TiIrO6 (P4/mmm)

TiIrO6 was modelled from WIrO6 (P4/mmm; itself made from IrO3 by substitution) by replacing W by Ti.

Structure relaxed by PBE in the program VASP. Relaxed separately: the machine-learned potential SevenNet-0.

Computing times, on virtual CPUs of a shared server
Method | k-points | One run
PBE (VASP) | 9×9×5 | 3.8 min on 4 CPUs
SevenNet-0 | n/a | under 1 s on 1 CPU
One run is the wall time to compute the 8-atom cell from scratch, at fixed geometry with those k-points, plus any analysis of its bands, orbitals and charges, which differs between methods.

A machine-learned potential finds that this structure, once disturbed, distorts and gains at least 58 meV per atom. The last PBE run on this cell left a force of 0.17 eV/Å, so it isn't at rest in the electronic state that this run found. The density of states is a broadened average over interpolated bands, and can be 20% or more from the value at the Fermi level itself. PBE often misses the gap of magnetic compounds like this one. The spins were started parallel, and another order may lie lower.

Property | Method and value
Formation energy (eV/atom) | PBE gives −1.120
Spin moment per atom (μB) | PBE gives 0.14
Volume per atom (Å³) | PBE gives 13.89, SevenNet-0 gives 13.94
Bulk modulus (GPa) | SevenNet-0 gives 174
Density of states at E_F (states/eV per atom) | PBE gives 0.66

It has no band gap in PBE, and the states at the Fermi level are mainly O p and Ir d.

At 0 K, SevenNet-0 finds it unstable, with imaginary vibration at the zone centre (down to 118i cm⁻¹).

{"space_group": "P4/mmm (No. 123)", "abc_angstrom": [3.805, 3.805, 7.677], "angles": [90, 90, 90], "sites": [["O", "2f", 0, 0.5, 0], ["O", "2h", 0.5, 0.5, 0.2611], ["O", "2e", 0, 0.5, 0.5], ["Ti", "1c", 0.5, 0.5, 0], ["Ir", "1d", 0.5, 0.5, 0.5]]}